Ti4AlC2Se (P-6m2)

This crystal was derived from Ti4GaC2Se (P-6m2) by replacing Ga by Al.

How was it computed?
Structure relaxed by r2SCAN in a DFT program. Relaxed separately: the hybrid HSE06 and PBEsol.

Computing times, on virtual CPUs of a shared Intel Xeon server
Method | k-points | One run
r2SCAN | 13×13×3 | 52 s on 1 CPU
PBEsol | 13×13×3 | 50 s on 1 CPU
r2SCAN+SOC | 13×13×3 | 2.4 min on 1 CPU
HSE06 | 11×11×3 | 75 s on 4 CPUs
HSE12 | 11×11×3 | 75 s on 4 CPUs
One run is the wall time to compute the 8-atom cell from scratch, at fixed geometry with those k-points, plus any analysis of its bands, orbitals and charges, which differs between methods.

The formation energy's elemental references include diamond-cubic C. The resistivity is only the part that phonons cause in a perfect, ordered crystal, by the Boltzmann equation with harmonic phonons and no thermal expansion. In tests, half of 74 compounds measured 1.1 to 2 times r2SCAN's value, or 1.2 to 2.1 times PBEsol's, in part from their defects. A quarter measured more, carbides often several times as much, and a few about a third less than was computed. The mean over directions is the inverse of the mean conductivity, and is near a polycrystal's value. HSE06 tends to make a metal's bands too wide and its moments too large, so a GGA is often nearer to measurement. The density of states is a broadened average over interpolated bands, and can be 20% or more from the value at the Fermi level itself.

What does the calculation predict?
Property | r2SCAN | HSE06 | PBEsol
Formation energy (eV/atom) | −1.017 | −1.025 | −0.960
Volume per atom (Å³) | 13.69 | 13.46 | 13.37
Resistivity from phonons at 300 K (mean over directions), in μΩ cm | 17.5 | n/a | 16.7
Bulk modulus (GPa) | n/a | n/a | 156
Density of states at E_F (states/eV per atom) | 0.24 | 0.17 | 0.26

It has no band gap in r2SCAN, and the states at the Fermi level are mainly Ti d. It has none in HSE06 or HSE12 either.

What is known of its stability?
At 0 K, r2SCAN finds no imaginary vibration in a supercell of 400 atoms.

Where are the atoms?
The crystal is hexagonal, P-6m2 (No. 187), with a = 3.161 Å, c = 12.660 Å. Its sites are C 2h (1/3, 2/3, 0.2652); Ti 2i (2/3, 1/3, 0.3543), 2g (0, 0, 0.1778); Al 1e (2/3, 1/3, 0); Se 1b (0, 0, 1/2).